Relaxed structures: GaN

Hydrostatic pressure was applied to GaN. The atoms and the lattice relaxed at each pressure.

GaN (P63mc), at 3 GPa, relaxed in PBEsol (Quantum ESPRESSO):
{"group": "P6_3mc", "cell": {"a": 3.167, "c": 5.16}, "sites": [["Ga", "2b", "1/3", "2/3", 0.9992], ["N", "2b", "1/3", "2/3", 0.3758]]}

GaN (P63mc), at 3 GPa, relaxed in AM05 (VASP):
{"group": "P6_3mc", "cell": {"a": 3.163, "c": 5.152}, "sites": [["Ga", "2b", "1/3", "2/3", 0.9992], ["N", "2b", "1/3", "2/3", 0.3758]]}

GaN (P63mc), at 3 GPa, relaxed in r2SCAN (VASP):
{"group": "P6_3mc", "cell": {"a": 3.173, "c": 5.168}, "sites": [["Ga", "2b", "1/3", "2/3", 0.9991], ["N", "2b", "1/3", "2/3", 0.3759]]}

GaN (P63mc), at 6 GPa, relaxed in PBEsol (Quantum ESPRESSO):
{"group": "P6_3mc", "cell": {"a": 3.152, "c": 5.136}, "sites": [["Ga", "2b", "1/3", "2/3", 0.9993], ["N", "2b", "1/3", "2/3", 0.3757]]}

GaN (P63mc), at 6 GPa, relaxed in AM05 (VASP):
{"group": "P6_3mc", "cell": {"a": 3.148, "c": 5.127}, "sites": [["Ga", "2b", "1/3", "2/3", 0.9992], ["N", "2b", "1/3", "2/3", 0.3758]]}

GaN (P63mc), at 6 GPa, relaxed in r2SCAN (VASP):
{"group": "P6_3mc", "cell": {"a": 3.159, "c": 5.143}, "sites": [["Ga", "2b", "1/3", "2/3", 0.9991], ["N", "2b", "1/3", "2/3", 0.3759]]}

GaN (P63mc), at 9 GPa, relaxed in PBEsol (Quantum ESPRESSO):
{"group": "P6_3mc", "cell": {"a": 3.137, "c": 5.113}, "sites": [["Ga", "2b", "1/3", "2/3", 0.9993], ["N", "2b", "1/3", "2/3", 0.3757]]}

GaN (P63mc), at 9 GPa, relaxed in AM05 (VASP):
{"group": "P6_3mc", "cell": {"a": 3.133, "c": 5.104}, "sites": [["Ga", "2b", "1/3", "2/3", 0.9992], ["N", "2b", "1/3", "2/3", 0.3758]]}

GaN (P63mc), at 9 GPa, relaxed in r2SCAN (VASP):
{"group": "P6_3mc", "cell": {"a": 3.145, "c": 5.119}, "sites": [["Ga", "2b", "1/3", "2/3", 0.999], ["N", "2b", "1/3", "2/3", 0.376]]}

GaN (P63mc), at 12 GPa, relaxed in AM05 (VASP):
{"group": "P6_3mc", "cell": {"a": 3.119, "c": 5.082}, "sites": [["Ga", "2b", "1/3", "2/3", 0.9993], ["N", "2b", "1/3", "2/3", 0.3757]]}

GaN (P63mc), at 12 GPa, relaxed in r2SCAN (VASP):
{"group": "P6_3mc", "cell": {"a": 3.132, "c": 5.097}, "sites": [["Ga", "2b", "1/3", "2/3", 0.999], ["N", "2b", "1/3", "2/3", 0.376]]}
